Relaxed structures: InGaAsSb

In InGaAsSb, every Ga atom was replaced by B or Al. Each began in the structure of InGaAsSb, and the atoms and the lattice relaxed within its symmetry.

InBAsSb (Pmm2), relaxed in PBE (VASP):
{"group": "Pmm2", "cell": {"a": 3.379, "b": 4.076, "c": 6.877}, "sites": [["As", "1c", 0.5, 0, 0.8092], ["B", "1a", 0, 0, 0.9777], ["In", "1d", 0.5, 0.5, 0.5485], ["Sb", "1b", 0, 0.5, 0.1646]]}

InAlAsSb (Pmm2), held on the lattice of InGaAsSb, relaxed in PBE (VASP):
{"group": "Pmm2", "cell": {"a": 4.361, "b": 4.396, "c": 6.228}, "sites": [["Al", "1a", 0, 0, 0.9827], ["As", "1c", 0.5, 0, 0.7692], ["In", "1d", 0.5, 0.5, 0.5178], ["Sb", "1b", 0, 0.5, 0.2302]]}
